Relaxed structures from a DFT study of Ni on Ti's site in BaTiO3 (P4mm)

They can include metastable forms and reference structures, such as a clean host or a free molecule. Learned potentials proposed many of the starting structures, and made any amorphous part.

A periodic cell (Ba12NiO36Ti11, charge -2, atomic moments summing to 2 μB), relaxed in r2SCAN:
60
Lattice="-3.972 -7.944 -4.1134 3.972 -7.944 4.1134 -7.944 3.972 4.1134" pbc="T T T"
Ti -5.911 -5.953 -2.144
Ni -1.987 -5.959 -2.052
O -1.979 -11.943 -1.999
O -3.95 -9.955 -2.015
O -1.981 -8.033 -2.024
O -5.968 -7.933 -2.003
O -7.975 -5.952 -2
O -4.055 -5.952 -2.017
O -5.948 -9.928 0.016
Ba -3.971 -7.947 -0.036
Ba -7.985 -3.958 -0.004
Ba -3.945 -3.973 -0.033
O -2 -13.893 0.104
O -1.968 -9.938 0.11
O -9.932 -5.981 0.092
O -1.99 -5.969 0.136
O -5.963 -5.94 0.109
O -5.945 -1.991 0.09
O -1.977 -1.977 0.123
Ti -1.987 -9.928 1.97
Ti -5.97 -5.956 1.967
Ti -1.997 -5.963 1.976
Ti -9.955 -5.926 1.966
Ti -6.01 -1.989 1.961
Ti -2.025 -1.987 2.045
O -5.955 -11.924 2.067
O -2.002 -11.899 2.119
O 1.987 -11.828 2.094
O -7.945 -9.929 2.065
Ti -5.964 -9.932 2.094
O -3.955 -9.923 2.066
O -0.008 -9.91 2.102
O -5.944 -7.927 2.069
O -1.992 -7.947 2.12
O 1.99 -7.913 2.118
O -7.912 -5.977 2.105
O -3.967 -5.967 2.113
O -0.007 -5.963 2.108
O -5.935 -3.972 2.102
O -1.986 -3.988 2.114
O -7.865 -1.991 2.082
O -3.95 -1.993 2.101
O -5.945 -0.002 2.102
O -5.957 -9.929 3.994
Ba -7.936 -11.901 4.115
Ba -7.923 -7.968 4.11
Ba -4.005 -7.963 4.118
Ba 0.018 -7.953 4.099
Ba -7.957 -3.964 4.075
Ba -3.972 -3.963 4.107
Ba -0.005 -3.965 4.099
Ba -7.974 -0.003 4.079
Ba -3.973 -0.012 4.099
O -1.99 -5.975 4.221
O -5.959 -5.937 4.215
O -5.967 -1.985 4.216
Ti -5.951 -5.987 6.098
Ti -1.964 -5.964 6.087
Ti -5.967 -1.981 6.08
O -3.963 -5.939 6.22

A periodic cell (Ba12NiO36Ti11), relaxed in r2SCAN:
60
Lattice="-3.972 -7.944 -4.1134 3.972 -7.944 4.1134 -7.944 3.972 4.1134" pbc="T T T"
Ti -6.006 -5.961 -2.155
O -1.984 -11.887 -2.01
O -3.972 -9.938 -2.017
O -5.957 -7.959 -2.007
O -1.984 -7.889 -2.014
O -7.908 -5.967 -2.026
O -3.913 -5.97 -2.017
Ni -1.997 -5.969 -2.035
O -1.988 -3.989 -2.004
Ba -3.966 -7.934 -0.063
Ba -3.987 -3.995 -0.05
Ba -11.876 -3.934 0.026
Ba -8.004 -3.945 0.008
O -1.992 -13.905 0.101
O -5.966 -9.942 0.097
O -1.996 -9.931 0.102
O -9.927 -5.967 0.098
O -5.962 -5.971 0.102
O -1.99 -5.96 0.07
O -5.968 -1.993 0.103
O -1.99 -1.99 0.089
Ti -5.981 -9.938 1.915
Ti -2.016 -9.945 1.947
Ti -5.989 -5.974 1.946
Ti -2.018 -5.978 1.949
Ti -6.003 -2.006 1.948
Ti -2.013 -1.993 1.927
Ti -9.953 -6.011 1.956
O -5.952 -11.923 2.101
O -1.98 -11.924 2.103
O -7.943 -9.938 2.096
O -3.978 -9.943 2.094
O 0 -9.934 2.101
O -5.963 -7.965 2.103
O -1.987 -7.948 2.097
O 1.99 -7.948 2.11
O -7.939 -5.96 2.098
O -3.971 -5.973 2.089
O 0 -5.965 2.091
O -5.957 -3.981 2.107
O -1.994 -3.983 2.092
O -7.955 -1.98 2.101
O -3.978 -1.99 2.087
O -5.954 0.001 2.104
Ba -7.918 -8 4.122
Ba -4.025 -7.99 4.104
Ba -0.023 -7.951 4.081
Ba -7.972 -3.982 4.064
Ba -3.988 -3.991 4.069
Ba -0.015 -3.99 4.072
Ba -7.964 -0.02 4.076
Ba -3.994 -0.008 4.073
O -5.961 -5.964 4.227
O -1.993 -5.961 4.209
O -5.963 -1.996 4.225
O -5.951 -9.933 4.321
Ti -5.994 -6.004 6.074
Ti -2.047 -5.968 6.067
Ti -5.977 -2.05 6.069
O -3.961 -5.961 6.213

A periodic cell (Ba12NiO36Ti11, atomic moments summing to 1.9 μB), relaxed in r2SCAN:
60
Lattice="-3.972 -7.944 -4.1134 3.972 -7.944 4.1134 -7.944 3.972 4.1134" pbc="T T T"
Ti -6.063 -5.953 -2.125
O -3.78 -5.961 -2.052
O -1.975 -11.9 -2.001
O -3.968 -9.942 -2.007
O -1.978 -7.965 -2.037
O -5.907 -7.922 -1.981
O -7.909 -5.976 -2.003
O -1.972 -3.947 -2.028
Ba -3.951 -7.937 -0.017
Ba -3.931 -3.989 -0.034
Ba -0.037 -3.99 -0.031
Ba -7.982 -3.939 -0.001
O -1.975 -13.901 0.138
O -5.95 -9.917 0.098
O -1.96 -9.935 0.111
O -9.929 -5.97 0.093
O -5.934 -5.937 0.092
O -5.951 -1.992 0.117
O -1.978 -1.977 0.145
O -1.982 -5.955 0.179
Ti -9.924 -5.956 1.948
Ti -6.008 -9.951 2.036
Ti -2.02 -9.928 1.96
Ti -5.973 -5.982 1.952
Ti -2.024 -5.971 1.995
Ni -9.917 -1.992 1.979
Ti -5.889 -1.998 1.96
Ti -1.936 -1.997 1.997
O -5.946 -11.944 2.077
O -1.927 -11.942 2.122
O -3.919 -9.951 2.076
O -7.945 -9.926 2.069
O 0.022 -9.914 2.111
O -5.942 -7.91 2.074
O -1.977 -7.949 2.131
O 1.998 -7.935 2.115
O -7.924 -5.964 2.086
O 0.022 -5.95 2.129
O -3.974 -5.935 2.126
O -1.985 -3.957 2.141
O -5.989 -3.936 2.112
O -8.079 -1.983 2.052
O -4.003 -1.966 2.103
O -5.995 -0.015 2.114
O -5.948 -9.93 4.009
Ba -7.929 -11.881 4.114
Ba -7.932 -7.979 4.104
Ba -4.019 -7.982 4.096
Ba 0.005 -7.95 4.084
Ba -7.983 -3.956 4.069
Ba -3.982 -3.957 4.099
Ba -0.016 -3.96 4.101
Ba -3.976 -0.016 4.111
O -1.989 -5.978 4.227
O -5.966 -5.941 4.214
O -5.993 -1.982 4.219
Ti -6.013 -5.977 6.057
Ti -2.076 -5.965 6.078
Ti -6.007 -1.996 6.073
O -3.956 -5.944 6.217

A periodic cell (Ba12NiO36Ti11, atomic moments summing to 3.8 μB), relaxed in r2SCAN:
60
Lattice="-3.972 -7.944 -4.1134 3.972 -7.944 4.1134 -7.944 3.972 4.1134" pbc="T T T"
Ti -6.051 -5.958 -2.118
O -1.974 -11.935 -2.006
O -3.973 -9.96 -2.015
O -1.983 -8.041 -2.049
O -5.904 -7.924 -1.975
O -7.909 -5.969 -2
O -3.827 -5.957 -2.015
Ba -3.945 -7.956 -0.018
Ba -0.046 -7.94 -0.035
Ba -7.972 -3.963 -0.019
Ba -3.936 -3.974 -0.015
Ba -0.043 -3.984 -0.031
O -1.956 -13.902 0.15
O -5.945 -9.925 0.107
O -1.97 -9.943 0.122
O -9.932 -5.993 0.078
O -5.926 -5.944 0.096
O -5.97 -1.988 0.125
O -1.982 -1.972 0.145
O -1.987 -5.956 0.187
Ti -9.923 -5.947 1.936
Ni -9.925 -1.988 1.903
Ti -5.995 -9.945 1.994
Ti -2.012 -9.927 1.968
Ti -5.971 -5.978 1.961
Ti -2.018 -5.967 1.999
Ti -5.88 -1.995 1.97
Ti -1.929 -1.998 1.991
O -5.937 -11.932 2.083
O -1.926 -11.934 2.13
O 1.991 -11.817 2.073
O -7.916 -9.928 2.073
O -3.928 -9.948 2.096
O 0.009 -9.9 2.112
O -5.931 -7.917 2.078
O -1.988 -7.944 2.134
O 1.997 -7.91 2.114
O -7.919 -5.984 2.08
O 0.018 -5.954 2.132
O -3.973 -5.941 2.128
O -1.993 -3.951 2.141
O -5.996 -3.936 2.107
O -8.056 -1.989 2.083
O -3.993 -1.971 2.107
O -5.997 -0.012 2.111
O -5.955 -9.928 4.072
Ba -7.949 -7.963 4.078
Ba -4.007 -7.959 4.094
Ba 0.006 -7.947 4.094
Ba -3.991 -3.966 4.095
Ba 0 -3.969 4.097
Ba -3.978 -0.016 4.097
O -1.984 -5.969 4.232
O -5.977 -5.924 4.2
O -5.992 -1.984 4.205
Ti -6.013 -5.972 6.055
Ti -2.067 -5.961 6.086
Ti -6.007 -1.988 6.066
O -3.95 -5.929 6.212
Ba -3.972 -3.957 8.203

A periodic cell (Ba12NiO36Ti11, charge -4), relaxed in r2SCAN:
60
Lattice="-3.972 -7.944 -4.1134 3.972 -7.944 4.1134 -7.944 3.972 4.1134" pbc="T T T"
Ti -5.899 -5.982 -2.131
O -1.989 -11.94 -2.019
O -3.957 -9.946 -2.015
O -1.977 -8.054 -2.029
O -5.962 -7.92 -2.018
O -7.978 -5.934 -1.994
O -4.055 -5.914 -2.009
O -5.954 -9.905 0
Ba -3.941 -7.92 -0.046
Ba -7.953 -3.972 -0.001
Ba -3.921 -4.008 -0.039
Ba -0.051 -4.014 -0.043
O -1.99 -13.888 0.073
O -1.971 -9.933 0.097
O -9.941 -5.982 0.054
O -5.961 -5.936 0.095
O -5.946 -2 0.054
O -1.98 -1.966 0.112
O -2.027 -5.944 0.268
Ni -9.875 -2.13 1.87
Ti -1.978 -9.948 2.008
O -5.949 -7.914 2.049
Ti -5.948 -5.979 1.993
Ti -9.937 -5.945 1.989
Ti -6 -2.027 1.983
O -5.953 -11.917 2.061
O -1.998 -11.884 2.103
O 1.989 -11.778 2.1
Ti -5.935 -9.944 2.066
O -3.953 -9.914 2.055
O -0.007 -9.886 2.09
O -2 -7.946 2.144
O 1.975 -7.886 2.118
O -7.931 -5.977 2.101
Ti -1.966 -5.99 2.067
O -0.017 -5.956 2.14
O -5.953 -3.966 2.091
O -1.995 -3.955 2.146
O -7.866 -1.962 2.094
O -3.954 -1.971 2.105
Ti -2.002 -2.013 2.059
O -5.959 0.019 2.093
O -4.006 -5.964 2.161
O -5.991 -9.897 3.934
Ba -7.934 -11.908 4.11
Ba -7.918 -7.973 4.117
Ba -3.993 -7.977 4.148
Ba 0.011 -7.964 4.122
Ba -3.972 -3.971 4.117
Ba 0.005 -3.973 4.109
Ba -7.979 -3.947 4.075
Ba -3.963 -0.02 4.102
O -2.005 -5.961 4.222
O -5.979 -5.928 4.184
O -5.983 -1.991 4.192
Ti -5.95 -5.988 6.095
Ti -1.959 -5.984 6.12
Ti -5.942 -1.99 6.11
O -3.985 -5.911 6.217
O -3.995 -1.978 6.155

A periodic cell (Ba12NiO36Ti11, charge -4, atomic moments summing to 2 μB), relaxed in r2SCAN:
60
Lattice="-3.972 -7.944 -4.1134 3.972 -7.944 4.1134 -7.944 3.972 4.1134" pbc="T T T"
Ba -3.958 -7.925 -4.093
Ti -5.918 -5.956 -2.108
O -1.991 -11.934 -2.017
O -3.967 -9.95 -2.038
O -1.988 -8.029 -2.034
O -5.975 -7.946 -2.032
O -4.046 -5.956 -2.017
O -7.952 -5.949 -2.022
Ba -3.961 -11.905 0.007
O -5.953 -9.931 0.005
Ba -3.948 -7.934 -0.018
Ba -3.944 -3.984 -0.02
Ba -0.025 -3.992 -0.024
Ba -7.965 -3.945 0.025
O -5.948 -1.987 0.038
O -1.984 -1.977 0.043
O -1.992 -13.899 0.061
O -1.98 -9.936 0.084
O -9.927 -5.977 0.06
O -5.969 -5.957 0.07
O -1.999 -5.962 0.143
Ti -1.974 -9.936 2.03
Ti -5.95 -5.956 1.993
Ti -1.96 -5.974 2.034
Ti -9.942 -5.934 1.994
Ni -9.924 -1.988 2.045
Ti -5.987 -1.999 2.015
O -5.956 -11.915 2.067
O -2.009 -11.908 2.088
O 1.984 -11.835 2.089
O -7.946 -9.929 2.063
Ti -5.95 -9.927 2.09
O -3.967 -9.924 2.078
O -0.027 -9.909 2.097
O -5.958 -7.945 2.062
O -2.007 -7.939 2.1
O 1.976 -7.917 2.104
O -7.931 -5.984 2.099
O -4.004 -5.962 2.119
O -0.023 -5.955 2.097
O -5.952 -3.981 2.071
O -1.999 -3.972 2.093
O -7.873 -1.984 2.086
O -3.975 -1.989 2.086
Ti -1.993 -1.995 2.068
O -5.95 0.017 2.081
O -5.964 -9.932 4.036
Ba -7.921 -7.954 4.134
Ba -3.995 -7.962 4.139
Ba 0.013 -7.956 4.119
Ba -7.96 -3.963 4.086
Ba -3.974 -3.977 4.117
Ba -3.964 -0.008 4.114
O -1.985 -5.958 4.176
O -5.977 -5.937 4.199
O -5.958 -1.984 4.177
Ti -5.928 -5.985 6.148
Ti -1.958 -5.967 6.135
Ti -5.939 -1.987 6.128
O -3.976 -5.932 6.199

A periodic cell (Ba12NiO36Ti11, charge -3, atomic moments summing to 1.1 μB), relaxed in r2SCAN:
60
Lattice="-3.972 -7.944 -4.1134 3.972 -7.944 4.1134 -7.944 3.972 4.1134" pbc="T T T"
Ti -5.915 -5.954 -2.136
O -1.986 -11.932 -2.007
O -3.945 -9.949 -2.015
O -1.981 -8.022 -2.029
O -5.971 -7.933 -2.009
O -7.968 -5.956 -2.003
O -4.042 -5.959 -2.022
O -5.949 -9.924 0.024
Ba -3.968 -7.945 -0.039
Ba -11.908 -3.959 0.007
Ba -7.969 -3.956 0.007
Ba -3.947 -3.977 -0.035
O -1.998 -13.892 0.095
O -1.966 -9.936 0.096
O -9.928 -5.978 0.082
O -1.982 -5.966 0.14
O -5.958 -5.939 0.095
O -5.94 -1.99 0.08
O -1.98 -1.976 0.114
Ti -1.99 -9.927 1.978
Ti -5.956 -5.962 1.976
Ti -1.993 -5.967 1.986
Ti -9.945 -5.927 1.969
Ti -6.002 -1.991 1.968
O -1.998 -11.91 2.109
O 1.989 -11.836 2.094
Ti -5.951 -9.931 2.102
O -3.956 -9.929 2.068
O 0.006 -9.912 2.102
O -5.959 -7.926 2.066
O -1.993 -7.95 2.115
O 1.984 -7.92 2.111
O -7.936 -5.976 2.11
O -3.976 -5.962 2.119
O 0.004 -5.959 2.112
O -5.952 -3.967 2.095
O -1.992 -3.976 2.112
Ni -9.93 -1.991 2.052
O -7.879 -1.99 2.087
O -3.965 -1.989 2.102
Ti -2.017 -1.993 2.055
O -5.96 -0.001 2.094
O -5.957 -9.929 4.01
Ba -7.922 -7.964 4.113
Ba -4 -7.964 4.126
Ba 0.015 -7.951 4.099
Ba -7.955 -3.962 4.076
Ba -3.966 -3.964 4.112
Ba -0.006 -3.965 4.096
Ba -7.969 -0.005 4.084
Ba -3.965 -0.009 4.106
O -1.985 -5.975 4.206
O -5.959 -5.935 4.209
O -5.964 -1.985 4.206
Ti -5.953 -5.99 6.103
Ti -1.963 -5.96 6.088
Ti -5.96 -1.984 6.084
O -3.978 -5.939 6.224
O -1.994 -3.988 6.18
O -3.997 -1.986 6.186

A periodic cell (Ba12NiO36Ti11, charge -1, atomic moments summing to 1 μB), relaxed in r2SCAN:
60
Lattice="-3.972 -7.944 -4.1134 3.972 -7.944 4.1134 -7.944 3.972 4.1134" pbc="T T T"
Ti -5.969 -5.961 -2.15
O -1.98 -11.912 -2.006
O -3.96 -9.942 -2.011
O -5.949 -7.954 -2
O -1.987 -7.939 -2.046
O -7.899 -5.971 -2.018
O -3.93 -5.976 -2.045
O -1.99 -3.997 -2.035
Ba -3.978 -7.945 -0.047
Ba -7.992 -3.956 -0.016
Ba -3.961 -3.998 -0.046
Ba -0.041 -3.994 -0.036
O -1.985 -13.906 0.102
O -5.962 -9.934 0.085
O -1.966 -9.926 0.094
O -9.93 -5.975 0.095
O -5.948 -5.943 0.097
O -5.961 -1.999 0.096
O -1.987 -2.005 0.132
O -1.989 -5.969 0.168
Ti -6.008 -2.011 1.947
Ti -2.026 -9.938 1.953
Ti -5.992 -5.977 1.951
Ti -2.03 -5.982 1.996
Ti -9.96 -5.95 1.955
Ni -9.938 -2 2.022
Ti -2.014 -2.004 2.005
O -1.965 -11.919 2.103
Ti -6.008 -9.944 2.051
O -3.933 -9.936 2.059
O 0.022 -9.935 2.111
O -1.977 -7.959 2.127
O 1.992 -7.957 2.114
O -5.956 -7.921 2.068
O -7.931 -5.956 2.093
O -3.973 -5.964 2.123
O 0.009 -5.964 2.125
O -5.964 -3.966 2.113
O -1.99 -3.978 2.133
O -7.977 -1.989 2.057
O -3.994 -1.991 2.098
O -5.962 -0.012 2.112
O -5.958 -9.94 3.989
Ba -7.933 -11.895 4.121
Ba -7.929 -7.984 4.112
Ba -4.032 -7.988 4.107
Ba -0.003 -7.96 4.101
Ba -7.981 -3.964 4.067
Ba -3.991 -3.966 4.098
Ba -0.023 -3.969 4.098
Ba -3.983 -0.018 4.085
O -5.966 -5.957 4.223
O -1.992 -5.99 4.219
O -5.997 -1.993 4.22
Ti -6.003 -5.989 6.072
Ti -2.04 -5.976 6.072
Ti -6.005 -1.997 6.074
O -3.957 -5.972 6.219
O -1.977 -4.012 6.183
O -3.986 -1.994 6.175

A periodic cell (Ba12NiO36Ti11, charge -1, atomic moments summing to 2.9 μB), relaxed in r2SCAN:
60
Lattice="-3.972 -7.944 -4.1134 3.972 -7.944 4.1134 -7.944 3.972 4.1134" pbc="T T T"
Ti -5.94 -5.957 -2.154
Ni -2.005 -5.96 -2.067
O -1.976 -11.923 -1.999
O -3.94 -9.926 -2.006
O -1.979 -7.968 -2.027
O -5.954 -7.935 -1.999
O -7.953 -5.956 -2.006
O -4.018 -5.955 -2.022
O -1.98 -3.951 -2.022
Ba -3.981 -7.945 -0.027
Ba -3.959 -3.977 -0.031
Ba -7.978 -3.949 -0.012
O -1.998 -13.896 0.101
O -5.952 -9.927 0.068
O -1.965 -9.929 0.109
O -9.925 -5.974 0.096
O -1.989 -5.961 0.129
O -5.961 -5.937 0.111
O -5.941 -1.988 0.09
O -1.978 -1.986 0.139
Ti -6.003 -1.992 1.949
Ti -2 -9.934 1.96
Ti -9.952 -5.954 1.956
Ti -5.974 -5.955 1.96
Ti -2.003 -5.967 1.974
Ti -2.021 -1.993 2.021
O -1.984 -11.908 2.111
O -7.954 -9.929 2.076
Ti -5.98 -9.935 2.074
O -3.947 -9.926 2.073
O 0.02 -9.934 2.105
O -1.974 -7.951 2.118
O -5.954 -7.919 2.079
O 1.994 -7.939 2.117
O -7.93 -5.951 2.109
O -3.961 -5.961 2.113
O 0.002 -5.961 2.11
O -5.939 -3.968 2.113
O -1.974 -3.98 2.118
O -7.899 -1.988 2.078
O -3.958 -1.987 2.105
O -5.948 -0.004 2.108
O -5.96 -9.933 4.019
Ba -7.93 -11.898 4.114
Ba -7.918 -7.967 4.11
Ba -4.007 -7.968 4.109
Ba 0.009 -7.95 4.098
Ba -7.959 -3.958 4.077
Ba -3.964 -3.958 4.105
Ba -0.014 -3.96 4.1
Ba -7.967 -0.002 4.083
Ba -3.965 -0.01 4.096
O -1.987 -5.976 4.218
O -5.954 -5.939 4.216
O -5.971 -1.984 4.225
Ti -5.96 -5.96 6.075
Ti -1.978 -5.968 6.074
Ti -5.978 -1.981 6.075
O -3.97 -5.967 6.223
O -1.988 -3.994 6.194

A periodic cell (Ba26NiO78Ti25, charge -2, atomic moments summing to 2 μB), relaxed in r2SCAN:
130
Lattice="11.9159 3.972 0 0 11.9159 -4.1134 3.972 0 12.3402" pbc="T T T"
Ti 5.942 9.934 -2.157
Ti 9.926 9.93 -2.153
Ti 1.968 9.976 -2.162
Ti 9.905 13.907 -2.159
O 1.987 7.914 -2.007
O 5.961 7.934 -2.003
O 3.987 9.909 -2.011
O 7.948 9.916 -2.003
O 11.91 9.916 -2.003
O 1.986 11.829 -2.03
O 5.975 11.898 -2.008
O 9.928 11.902 -2.004
O 7.973 13.892 -1.999
O 11.909 13.88 -2.009
O 1.984 1.982 -0.117
Ba 0.03 0.034 -0.004
Ba 3.937 3.939 -0.005
Ba 7.939 3.971 -0.023
Ba 3.966 7.939 -0.028
Ba 7.943 7.94 -0.024
Ba 11.948 7.911 -0.005
Ba 3.956 11.934 -0.046
Ba 7.935 11.923 -0.025
Ba 11.919 11.913 -0.031
O 5.977 1.982 0.098
O 1.983 5.974 0.098
O 5.947 5.954 0.104
O 9.905 5.96 0.095
O 1.988 9.929 0.11
O 5.954 9.934 0.108
O 9.929 9.93 0.112
O 9.94 13.908 0.115
Ni 1.983 1.984 2.023
Ti 5.907 1.985 1.958
Ti 1.997 5.906 1.954
Ti 5.975 5.95 1.952
Ti 9.972 5.955 1.952
Ti 1.986 9.909 1.956
Ti 5.954 9.928 1.956
Ti 9.934 9.925 1.954
Ti 9.932 13.901 1.959
O 4.057 1.981 2.09
O 5.968 3.979 2.103
O 9.912 3.965 2.103
O 1.983 4.058 2.091
O 3.975 5.98 2.107
O 7.91 5.969 2.113
O 11.823 5.963 2.088
O 1.984 7.987 2.116
O 5.956 7.959 2.101
O 9.908 7.965 2.106
O 3.975 9.949 2.105
O 7.939 9.948 2.108
O 11.9 9.954 2.106
O 5.955 11.918 2.105
O 9.924 11.931 2.109
O 11.917 13.918 2.105
Ba 3.96 3.951 4.065
Ba 7.933 3.966 4.085
Ba 11.931 3.984 4.059
Ba 3.97 7.945 4.081
Ba 7.938 7.947 4.081
Ba 11.928 7.928 4.061
Ba 3.984 11.932 4.096
Ba 7.923 11.933 4.096
Ba 11.915 11.917 4.083
O 1.979 1.988 4.248
O 5.963 1.986 4.247
O 5.946 5.955 4.226
O 9.916 5.959 4.228
O 5.955 9.919 4.222
O 9.931 9.929 4.228
O 13.898 9.937 4.231
O 9.945 13.903 4.227
O 13.904 13.907 4.234
Ti 5.952 1.985 6.117
Ti 13.896 5.946 6.077
Ti 5.948 5.96 6.074
Ti 9.921 5.954 6.071
Ti 5.949 9.942 6.077
Ti 9.92 9.933 6.071
Ti 13.898 9.923 6.074
Ti 9.918 13.904 6.081
Ti 13.897 13.909 6.078
O 3.967 1.993 6.221
O 7.955 1.995 6.221
O 5.954 3.979 6.219
O 9.928 3.98 6.222
O 13.899 3.984 6.227
O 3.966 5.954 6.222
O 7.94 5.958 6.221
O 11.903 5.964 6.219
O 5.956 7.933 6.214
O 9.928 7.944 6.222
O 13.898 7.951 6.226
O 3.974 9.928 6.225
O 7.948 9.927 6.222
O 11.915 9.928 6.221
O 5.957 11.886 6.191
O 9.932 11.911 6.224
O 13.903 11.914 6.227
O 11.929 13.9 6.22
Ba 3.986 3.959 8.212
Ba 7.922 3.96 8.213
Ba 11.913 3.973 8.199
Ba 3.971 7.948 8.205
Ba 7.935 7.946 8.202
Ba 11.911 7.944 8.2
Ba 7.906 11.948 8.221
Ba 11.908 11.918 8.202
O 5.958 1.986 8.313
O 5.953 5.965 8.329
O 9.922 5.956 8.34
O 13.883 5.961 8.341
O 5.957 9.91 8.315
O 9.927 9.929 8.337
O 13.898 9.927 8.341
O 13.905 13.903 8.333
Ti 5.951 5.977 10.187
Ti 9.918 5.955 10.188
Ti 13.9 5.962 10.196
O 3.943 1.983 10.304
Ti 5.95 2.002 10.3
O 7.975 1.981 10.305
O 5.957 3.986 10.307
O 9.932 3.966 10.341
O 13.902 3.971 10.343
O 7.947 5.946 10.336
O 11.903 5.951 10.331
O 13.898 7.939 10.342

A periodic cell (Ba26NiO78Ti25), relaxed in r2SCAN:
130
Lattice="11.9159 3.972 0 0 11.9159 -4.1134 3.972 0 12.3402" pbc="T T T"
Ti 1.976 9.923 -2.137
Ti 5.948 9.927 -2.145
Ti 9.927 9.92 -2.141
Ti 9.919 13.898 -2.147
O 5.948 7.942 -1.99
O 1.978 7.96 -1.998
O 3.962 9.934 -1.987
O 7.941 9.928 -1.991
O 11.917 9.93 -1.99
O 5.949 11.917 -1.989
O 9.925 11.916 -1.991
O 1.975 11.958 -1.992
O 7.928 13.901 -1.997
O 11.912 13.904 -1.989
Ba 0.026 0.036 0.018
Ba 3.928 3.93 0.019
Ba 7.934 3.967 -0.017
Ba 3.965 7.941 -0.015
Ba 7.939 7.942 -0.019
Ba 11.944 7.902 0.019
Ba 3.949 11.921 -0.028
Ba 7.938 11.911 -0.019
Ba 11.905 11.909 -0.015
O 5.948 1.984 0.129
O 1.98 5.958 0.128
O 5.953 5.957 0.13
O 9.925 5.957 0.129
O 1.977 9.928 0.123
O 5.951 9.929 0.127
O 9.925 9.925 0.129
O 9.92 13.901 0.126
O 1.976 1.983 0.224
Ti 5.932 1.984 1.97
Ti 1.974 5.939 1.973
Ti 5.937 5.952 1.965
Ti 9.915 5.955 1.972
Ti 1.976 9.924 1.966
Ti 5.946 9.929 1.963
Ti 9.922 9.927 1.966
Ti 9.924 13.901 1.964
Ni 1.974 1.981 2.082
O 3.936 1.983 2.12
O 1.98 3.942 2.12
O 5.953 3.973 2.125
O 9.926 3.973 2.126
O 3.969 5.955 2.123
O 7.958 5.957 2.114
O 11.954 5.958 2.12
O 1.98 7.933 2.114
O 5.954 7.941 2.121
O 9.929 7.939 2.126
O 3.964 9.924 2.121
O 7.94 9.928 2.12
O 11.915 9.927 2.125
O 5.953 11.918 2.121
O 9.927 11.915 2.121
O 11.915 13.898 2.122
Ba 3.951 3.96 4.084
Ba 7.935 3.97 4.095
Ba 11.918 3.98 4.085
Ba 3.963 7.941 4.098
Ba 7.937 7.945 4.099
Ba 11.918 7.931 4.088
Ba 3.957 11.906 4.092
Ba 7.944 11.908 4.096
Ba 11.908 11.914 4.101
O 1.979 1.984 4.205
O 5.948 1.984 4.229
O 5.955 5.956 4.238
O 9.927 5.957 4.236
O 5.951 9.931 4.245
O 9.923 9.93 4.246
O 13.896 9.927 4.236
O 9.919 13.9 4.246
O 13.896 13.9 4.241
Ti 5.949 1.983 6.064
Ti 5.945 5.953 6.077
Ti 9.918 5.958 6.081
Ti 13.892 5.956 6.074
Ti 5.947 9.929 6.086
Ti 9.915 9.934 6.087
Ti 13.891 9.931 6.081
Ti 9.919 13.9 6.09
Ti 13.898 13.908 6.087
O 3.965 1.985 6.223
O 7.937 1.986 6.228
O 5.953 3.967 6.234
O 9.925 3.973 6.235
O 13.896 3.975 6.223
O 3.967 5.956 6.232
O 7.942 5.955 6.23
O 11.92 5.956 6.226
O 5.951 7.941 6.235
O 9.924 7.941 6.238
O 13.896 7.938 6.224
O 3.969 9.93 6.236
O 7.936 9.93 6.236
O 11.914 9.931 6.238
O 5.951 11.924 6.23
O 9.923 11.918 6.238
O 13.897 11.915 6.232
O 11.912 13.902 6.236
Ba 3.958 3.977 8.205
Ba 7.942 3.975 8.21
Ba 11.906 3.968 8.211
Ba 3.96 7.942 8.211
Ba 7.936 7.944 8.212
Ba 11.906 7.94 8.211
Ba 7.897 11.95 8.246
Ba 11.907 11.914 8.214
O 5.949 1.983 8.345
O 13.898 5.956 8.341
O 5.952 5.954 8.361
O 9.922 5.953 8.356
O 5.949 9.929 8.36
O 9.923 9.928 8.358
O 13.897 9.923 8.357
O 13.895 13.902 8.357
Ti 5.947 1.98 10.161
Ti 5.947 5.945 10.2
Ti 9.913 5.949 10.2
Ti 13.892 5.955 10.193
O 3.974 1.985 10.339
O 7.927 1.985 10.344
O 5.951 3.962 10.345
O 13.898 3.976 10.344
O 11.913 5.956 10.345
O 13.9 7.939 10.346
O 9.918 3.97 10.351
O 7.933 5.958 10.351
